Relaxed structures: MgHfPd2

In MgHfPd2, every Pd atom was replaced by Ni, Ir or Au. Each began in the structure of MgHfPd2, and the atoms and the lattice relaxed within its symmetry.

MgHfPd2 (Fm-3m), relaxed in SOGGA (VASP):
{"group": "Fm-3m", "cell": {"a": 6.418}, "sites": [["Hf", "4b", 0, 0, 0.5], ["Mg", "4a", 0, 0, 0], ["Pd", "8c", 0.25, 0.25, 0.25]]}

MgHfPd2 (Fm-3m), relaxed in optB88-vdW (SIESTA):
{"group": "Fm-3m", "cell": {"a": 6.513}, "sites": [["Hf", "4b", 0, 0, 0.5], ["Mg", "4a", 0, 0, 0], ["Pd", "8c", 0.25, 0.25, 0.25]]}

MgHfNi2 (Fm-3m), relaxed in PBEsol (our DFT code):
{"group": "Fm-3m", "cell": {"a": 6.139}, "sites": [["Hf", "4b", 0, 0, 0.5], ["Mg", "4a", 0, 0, 0], ["Ni", "8c", 0.25, 0.25, 0.25]]}

MgHfNi2 (Fm-3m), relaxed in SOGGA (VASP):
{"group": "Fm-3m", "cell": {"a": 6.123}, "sites": [["Hf", "4b", 0, 0, 0.5], ["Mg", "4a", 0, 0, 0], ["Ni", "8c", 0.25, 0.25, 0.25]]}

MgHfNi2 (Fm-3m), relaxed in AM05 (VASP):
{"group": "Fm-3m", "cell": {"a": 6.135}, "sites": [["Hf", "4b", 0, 0, 0.5], ["Mg", "4a", 0, 0, 0], ["Ni", "8c", 0.25, 0.25, 0.25]]}

MgHfNi2 (Fm-3m), relaxed in r2SCAN+rVV10 (our DFT code):
{"group": "Fm-3m", "cell": {"a": 6.144}, "sites": [["Hf", "4b", 0, 0, 0.5], ["Mg", "4a", 0, 0, 0], ["Ni", "8c", 0.25, 0.25, 0.25]]}

MgHfNi2 (Fm-3m), relaxed in HSE06 (our DFT code):
{"group": "Fm-3m", "cell": {"a": 6.181}, "sites": [["Hf", "4b", 0, 0, 0.5], ["Mg", "4a", 0, 0, 0], ["Ni", "8c", 0.25, 0.25, 0.25]]}

MgHfNi2 (Fm-3m), relaxed in optB88-vdW (SIESTA):
{"group": "Fm-3m", "cell": {"a": 6.19}, "sites": [["Hf", "4b", 0, 0, 0.5], ["Mg", "4a", 0, 0, 0], ["Ni", "8c", 0.25, 0.25, 0.25]]}

MgHfIr2 (Fm-3m), relaxed in SOGGA (VASP):
{"group": "Fm-3m", "cell": {"a": 6.299}, "sites": [["Hf", "4b", 0, 0, 0.5], ["Ir", "8c", 0.25, 0.25, 0.25], ["Mg", "4a", 0, 0, 0]]}

MgHfIr2 (Fm-3m), relaxed in AM05 (VASP):
{"group": "Fm-3m", "cell": {"a": 6.307}, "sites": [["Hf", "4b", 0, 0, 0.5], ["Ir", "8c", 0.25, 0.25, 0.25], ["Mg", "4a", 0, 0, 0]]}

MgHfIr2 (Fm-3m), relaxed in r2SCAN+rVV10 (our DFT code):
{"group": "Fm-3m", "cell": {"a": 6.327}, "sites": [["Hf", "4b", 0, 0, 0.5], ["Ir", "8c", 0.25, 0.25, 0.25], ["Mg", "4a", 0, 0, 0]]}

MgHfIr2 (Fm-3m), relaxed in optB88-vdW (SIESTA):
{"group": "Fm-3m", "cell": {"a": 6.389}, "sites": [["Hf", "4b", 0, 0, 0.5], ["Ir", "8c", 0.25, 0.25, 0.25], ["Mg", "4a", 0, 0, 0]]}

MgHfAu2 (Fm-3m), relaxed in SOGGA (VASP):
{"group": "Fm-3m", "cell": {"a": 6.585}, "sites": [["Au", "8c", 0.25, 0.25, 0.25], ["Hf", "4b", 0, 0, 0.5], ["Mg", "4a", 0, 0, 0]]}

MgHfAu2 (Fm-3m), relaxed in AM05 (VASP):
{"group": "Fm-3m", "cell": {"a": 6.599}, "sites": [["Au", "8c", 0.25, 0.25, 0.25], ["Hf", "4b", 0, 0, 0.5], ["Mg", "4a", 0, 0, 0]]}

MgHfAu2 (Fm-3m), relaxed in r2SCAN+rVV10 (our DFT code):
{"group": "Fm-3m", "cell": {"a": 6.623}, "sites": [["Au", "8c", 0.25, 0.25, 0.25], ["Hf", "4b", 0, 0, 0.5], ["Mg", "4a", 0, 0, 0]]}

MgHfAu2 (Fm-3m), relaxed in HSE06 (our DFT code):
{"group": "Fm-3m", "cell": {"a": 6.663}, "sites": [["Au", "8c", 0.25, 0.25, 0.25], ["Hf", "4b", 0, 0, 0.5], ["Mg", "4a", 0, 0, 0]]}

MgHfAu2 (Fm-3m), relaxed in optB88-vdW (SIESTA):
{"group": "Fm-3m", "cell": {"a": 6.676}, "sites": [["Au", "8c", 0.25, 0.25, 0.25], ["Hf", "4b", 0, 0, 0.5], ["Mg", "4a", 0, 0, 0]]}

MgHfAu2 (Fm-3m), held on the lattice of MgHfPd2, relaxed in SOGGA (VASP):
{"group": "Fm-3m", "cell": {"a": 6.418}, "sites": [["Au", "8c", 0.25, 0.25, 0.25], ["Hf", "4b", 0, 0, 0.5], ["Mg", "4a", 0, 0, 0]]}

MgHfAu2 (Fm-3m), held on the lattice of MgHfPd2, relaxed in AM05 (VASP):
{"group": "Fm-3m", "cell": {"a": 6.431}, "sites": [["Au", "8c", 0.25, 0.25, 0.25], ["Hf", "4b", 0, 0, 0.5], ["Mg", "4a", 0, 0, 0]]}

MgHfAu2 (Fm-3m), held on the lattice of MgHfPd2, relaxed in r2SCAN+rVV10 (our DFT code):
{"group": "Fm-3m", "cell": {"a": 6.453}, "sites": [["Au", "8c", 0.25, 0.25, 0.25], ["Hf", "4b", 0, 0, 0.5], ["Mg", "4a", 0, 0, 0]]}

MgHfAu2 (Fm-3m), held on the lattice of MgHfPd2, relaxed in HSE06 (our DFT code):
{"group": "Fm-3m", "cell": {"a": 6.491}, "sites": [["Au", "8c", 0.25, 0.25, 0.25], ["Hf", "4b", 0, 0, 0.5], ["Mg", "4a", 0, 0, 0]]}

MgHfAu2 (Fm-3m), held on the lattice of MgHfPd2, relaxed in optB88-vdW (SIESTA):
{"group": "Fm-3m", "cell": {"a": 6.513}, "sites": [["Au", "8c", 0.25, 0.25, 0.25], ["Hf", "4b", 0, 0, 0.5], ["Mg", "4a", 0, 0, 0]]}
